Relaxed structures: MgSe

Hydrostatic pressure was applied to MgSe. The atoms and the lattice relaxed at each pressure.

MgSe (F-43m), relaxed in AM05 (SIESTA):
{"group": "F-43m", "cell": {"a": 6.001}, "sites": [["Mg", "4a", 0, 0, 0], ["Se", "4c", 0.25, 0.25, 0.25]]}

MgSe (F-43m), at 0.5 GPa, relaxed in r2SCAN (VASP):
{"group": "F-43m", "cell": {"a": 5.919}, "sites": [["Mg", "4a", 0, 0, 0], ["Se", "4c", 0.25, 0.25, 0.25]]}

MgSe (F-43m), at 0.5 GPa, relaxed in PBEsol (VASP):
{"group": "F-43m", "cell": {"a": 5.916}, "sites": [["Mg", "4a", 0, 0, 0], ["Se", "4c", 0.25, 0.25, 0.25]]}

MgSe (F-43m), at 0.5 GPa, relaxed in AM05 (SIESTA):
{"group": "F-43m", "cell": {"a": 5.98}, "sites": [["Mg", "4a", 0, 0, 0], ["Se", "4c", 0.25, 0.25, 0.25]]}

MgSe (F-43m), at 1 GPa, relaxed in r2SCAN (VASP):
{"group": "F-43m", "cell": {"a": 5.901}, "sites": [["Mg", "4a", 0, 0, 0], ["Se", "4c", 0.25, 0.25, 0.25]]}

MgSe (F-43m), at 1 GPa, relaxed in PBEsol (VASP):
{"group": "F-43m", "cell": {"a": 5.897}, "sites": [["Mg", "4a", 0, 0, 0], ["Se", "4c", 0.25, 0.25, 0.25]]}

MgSe (F-43m), at 1 GPa, relaxed in AM05 (SIESTA):
{"group": "F-43m", "cell": {"a": 5.959}, "sites": [["Mg", "4a", 0, 0, 0], ["Se", "4c", 0.25, 0.25, 0.25]]}

MgSe (F-43m), at 1.5 GPa, relaxed in r2SCAN (VASP):
{"group": "F-43m", "cell": {"a": 5.883}, "sites": [["Mg", "4a", 0, 0, 0], ["Se", "4c", 0.25, 0.25, 0.25]]}

MgSe (F-43m), at 1.5 GPa, relaxed in PBEsol (VASP):
{"group": "F-43m", "cell": {"a": 5.878}, "sites": [["Mg", "4a", 0, 0, 0], ["Se", "4c", 0.25, 0.25, 0.25]]}

MgSe (F-43m), at 1.5 GPa, relaxed in LDA (Quantum ESPRESSO):
{"group": "F-43m", "cell": {"a": 5.818}, "sites": [["Mg", "4a", 0, 0, 0], ["Se", "4c", 0.25, 0.25, 0.25]]}

MgSe (F-43m), at 1.5 GPa, relaxed in AM05 (SIESTA):
{"group": "F-43m", "cell": {"a": 5.939}, "sites": [["Mg", "4a", 0, 0, 0], ["Se", "4c", 0.25, 0.25, 0.25]]}
